Ru8Cu (I4/mmm)

Ru8Cu was built from Co8Cu (I4/mmm) by replacing Co by Ru.

How was it computed?
Our DFT code relaxed the cell in PBEsol, with our DFT code's soft PAW datasets, plane waves to 420 eV, Gaussian smearing of 0.1 eV. A copy was also relaxed with the hybrid HSE06 (our DFT code) and the machine-learned potential PET-OMat-S.

Computing times, on virtual CPUs of a shared AMD EPYC server
Method | k-points | One run
PBEsol (our DFT code) | 10×10×10 | 64 s on 1 CPU
r2SCAN (VASP) | 10×10×10 | not given
HSE06 (our DFT code) | 10×10×10 | 43 s on 16 CPUs
PET-OMat-S | n/a | under 1 s on 1 CPU
One run is the wall time to compute the 9-atom cell from scratch, at fixed geometry with those k-points, plus any analysis of its bands, orbitals and charges, which differs between methods.

HSE06 tends to make a metal's bands too wide and its moments too large, so a GGA is often nearer to measurement. The density of states is a broadened average over interpolated bands, and can be 20% or more from the value at the Fermi level itself.

Where are the atoms?
The crystal is tetragonal (I4/mmm). Its primitive cell in POSCAR format:
Ru8Cu
1.0
-3.9891 3.9891 1.8691
3.9891 -3.9891 1.8691
3.9891 3.9891 -1.8691
Ru Cu
8 1
Direct
0.3306 0.3306 0.6613
0.6694 0.6694 0.3387
0.3306 0.6694 0
0.6694 0.3306 0
0 0.3368 0.3368
0 0.6632 0.6632
0.3368 0 0.3368
0.6632 0 0.6632
0 0 0

What is known of its stability?
At 0 K, PBEsol finds no imaginary vibration at the zone centre. In PBEsol it is unstable against its elements.

What does the calculation predict?
Property | Method and value
Formation energy (eV/atom) | PBEsol gives 0.146, HSE06 gives 0.176, PET-OMat-S gives 0.158
Volume per atom (Å³) | PBEsol gives 13.22, HSE06 gives 13.17, PET-OMat-S gives 13.67
Bulk modulus (GPa) | PBEsol gives 310, PET-OMat-S gives 264
Density of states at E_F (states/eV per atom) | PBEsol gives 0.87, HSE06 gives 0.63
Shear modulus (GPa) | PBEsol gives 179, PET-OMat-S gives 148
Debye temperature from elasticity (K) | PBEsol gives 537, PET-OMat-S gives 491

It has no band gap in PBEsol, and the states at the Fermi level are mainly Ru d. It has none in HSE06 either.